Relaxed structures: W6Mo

A uniaxial stress strained W6Mo along [010]. Positive strain is tensile. Indices refer to the conventional cell of the ordered crystal (Fmmm). On the cubic axes of the simpler crystal in which Mo and W aren't told apart, [010] is of the type <110>. The atoms and the rest of the lattice relaxed, so that the only stress is the imposed one.

W6Mo (Fmmm), relaxed in r2SCAN+rVV10 (VASP):
{"group": "Fmmm", "cell": {"a": 3.151, "b": 4.452, "c": 31.25}, "sites": [["Mo", "4a", 0, 0, 0], ["W", "8i", 0, 0, 0.1428], ["W", "8i", 0, 0, 0.2857], ["W", "8i", 0, 0, 0.4285]]}

W6Mo (Fmmm), -0.75% uniaxial strain along [010], relaxed in PBEsol (Quantum ESPRESSO):
{"group": "Fmmm", "cell": {"a": 3.154, "b": 4.416, "c": 31.304}, "sites": [["Mo", "4a", 0, 0, 0], ["W", "8i", 0, 0, 0.1426], ["W", "8i", 0, 0, 0.2858], ["W", "8i", 0, 0, 0.4289]]}

W6Mo (Fmmm), -0.75% uniaxial strain along [010], relaxed in r2SCAN+rVV10 (VASP):
{"group": "Fmmm", "cell": {"a": 3.155, "b": 4.419, "c": 31.337}, "sites": [["Mo", "4a", 0, 0, 0], ["W", "8i", 0, 0, 0.1428], ["W", "8i", 0, 0, 0.2857], ["W", "8i", 0, 0, 0.4285]]}

W6Mo (Fmmm), +0.75% uniaxial strain along [010], relaxed in PBEsol (Quantum ESPRESSO):
{"group": "Fmmm", "cell": {"a": 3.144, "b": 4.483, "c": 31.141}, "sites": [["Mo", "4a", 0, 0, 0], ["W", "8i", 0, 0, 0.1426], ["W", "8i", 0, 0, 0.2858], ["W", "8i", 0, 0, 0.4289]]}

W6Mo (Fmmm), +0.75% uniaxial strain along [010], relaxed in r2SCAN+rVV10 (VASP):
{"group": "Fmmm", "cell": {"a": 3.147, "b": 4.485, "c": 31.165}, "sites": [["Mo", "4a", 0, 0, 0], ["W", "8i", 0, 0, 0.1428], ["W", "8i", 0, 0, 0.2857], ["W", "8i", 0, 0, 0.4285]]}

W6Mo (Fmmm), +1.5% uniaxial strain along [010], relaxed in PBEsol (Quantum ESPRESSO):
{"group": "Fmmm", "cell": {"a": 3.139, "b": 4.516, "c": 31.059}, "sites": [["Mo", "4a", 0, 0, 0], ["W", "8i", 0, 0, 0.1426], ["W", "8i", 0, 0, 0.2858], ["W", "8i", 0, 0, 0.4289]]}

W6Mo (Fmmm), +1.5% uniaxial strain along [010], relaxed in r2SCAN+rVV10 (VASP):
{"group": "Fmmm", "cell": {"a": 3.143, "b": 4.519, "c": 31.081}, "sites": [["Mo", "4a", 0, 0, 0], ["W", "8i", 0, 0, 0.1428], ["W", "8i", 0, 0, 0.2857], ["W", "8i", 0, 0, 0.4285]]}

W6Mo (Fmmm), +1.5% uniaxial strain along [010], other dimensions held, relaxed in PBEsol (Quantum ESPRESSO):
{"group": "Fmmm", "cell": {"a": 3.149, "b": 4.516, "c": 31.223}, "sites": [["Mo", "4a", 0, 0, 0], ["W", "8i", 0, 0, 0.1426], ["W", "8i", 0, 0, 0.2858], ["W", "8i", 0, 0, 0.4289]]}

W6Mo (Fmmm), +1.5% uniaxial strain along [010], other dimensions held, relaxed in r2SCAN+rVV10 (VASP):
{"group": "Fmmm", "cell": {"a": 3.151, "b": 4.519, "c": 31.249}, "sites": [["Mo", "4a", 0, 0, 0], ["W", "8i", 0, 0, 0.1428], ["W", "8i", 0, 0, 0.2857], ["W", "8i", 0, 0, 0.4285]]}
